Computed properties of SrPdZnSn2 (P4/nmm)

The starting structure is a calculated one from the Open Quantum Materials Database.

The geometry is from r2SCAN (our DFT code, 500 eV cutoff) under symmetry constraints. Values from PBEsol (our DFT code) and the machine-learned potential MACE-MPA-0 follow a separate relaxation.

Computing times, on virtual CPUs of a shared AMD EPYC server
Method | k-points | One run
r2SCAN (our DFT code) | 7×7×3 | 58 s on 1 CPU
r2SCAN (VASP) | 7×7×3 | not given
PBEsol (our DFT code) | 7×7×3 | 36 s on 1 CPU
OFR2 (VASP) | 7×7×3 | not given
r2SCAN+D3(BJ) (our DFT code) | 7×7×3 | 67 s on 1 CPU
HSE06 (our DFT code) | 7×7×3 | 70 s on 6 CPUs
MACE-MPA-0 | n/a | under 1 s on 1 CPU
One run is the wall time to compute the 10-atom cell from scratch, at fixed geometry with those k-points, plus any analysis of its bands, orbitals and charges, which differs between methods.

The density of states is a broadened average over interpolated bands, and can be 20% or more from the value at the Fermi level itself.

The crystal is tetragonal (P4/nmm). Its primitive cell in POSCAR format:
SrPdZnSn2
1.0
4.5625 0 0
0 4.5625 0
0 0 11.3678
Zn Sr Pd Sn
2 2 2 4
Direct
0 0 0
0.5 0.5 0
0.5 0 0.2487
0 0.5 0.7513
0.5 0 0.6278
0 0.5 0.3722
0 0 0.5
0.5 0.5 0.5
0.5 0 0.8615
0 0.5 0.1385

Formation energy (eV/atom): r2SCAN gives −0.596, PBEsol gives −0.590, MACE-MPA-0 gives −0.578
Volume per atom (Å³): r2SCAN gives 23.66, PBEsol gives 23.10, MACE-MPA-0 gives 24.31
Bulk modulus (GPa): MACE-MPA-0 gives 54
Density of states at E_F (states/eV per atom): r2SCAN gives 0.38, PBEsol gives 0.40
Highest phonon at Γ (cm⁻¹): PBEsol gives 195, MACE-MPA-0 gives 166

It has no band gap in r2SCAN. It has none in HSE06 either.

At 0 K, MACE-MPA-0 finds no imaginary vibration in a supercell of 40 atoms.